Computed properties of Na2Al2SiPb (P4mm)

This crystal was modelled from Na2Al2SiGe (P4mm; itself made from NaAlSi by substitution) by replacing Ge by Pb.

How was it computed?
The geometry is from PBE (VASP, 500 eV cutoff) under symmetry constraints. Values from the machine-learned potential PET-OMat-S follow a separate relaxation.

Computing times, on virtual CPUs of a shared server
Method | k-points | One run
PBE (VASP) | 8×8×5 | 3.8 min on 1 CPU
revTPSS (VASP) | 8×8×5 | 4.9 min on 1 CPU
PET-OMat-S | n/a | 2.8 s on 1 CPU
One run is the wall time to compute the 6-atom cell from scratch, at fixed geometry with those k-points, plus any analysis of its bands, orbitals and charges, which differs between methods.

The density of states is a broadened average over interpolated bands, and can be 20% or more from the value at the Fermi level itself. The orbitals' densities at the program's own Fermi level add up to more than the PBE density of states. Two such values in three are over 10% too low, and some by half.

Where are the atoms?
data_Na2Al2SiPb
_symmetry_space_group_name_H-M 'P4mm'
_symmetry_Int_Tables_number 99
_cell_length_a 4.289
_cell_length_b 4.289
_cell_length_c 7.787
_cell_angle_alpha 90
_cell_angle_beta 90
_cell_angle_gamma 90
loop_
_atom_site_label
_atom_site_fract_x
_atom_site_fract_y
_atom_site_fract_z
Na1 0.5 0.5 0.653
Na2 0 0 0.3787
Al1 0 0.5 0.9775
Si1 0 0 0.7862
Pb1 0.5 0.5 0.2272

What does the calculation predict?
Property | PBE | PET-OMat-S
Formation energy (eV/atom) | −0.043 | −0.053
Volume per atom (Å³) | 23.87 | 23.97
Bulk modulus (GPa) | n/a | 31
Density of states at E_F (states/eV per atom) | 0.19 | n/a

It has no band gap in PBE. With 11×11×6 k-points in place of 8×8×5, PBE gives a density of states at E_F of 0.26 states/eV per atom. Local-orbital PBE in the program CP2K has no result, as it failed a test of convergence.

What is known of its stability?
At 0 K, PET-OMat-S finds no imaginary vibration in a supercell of 24 atoms.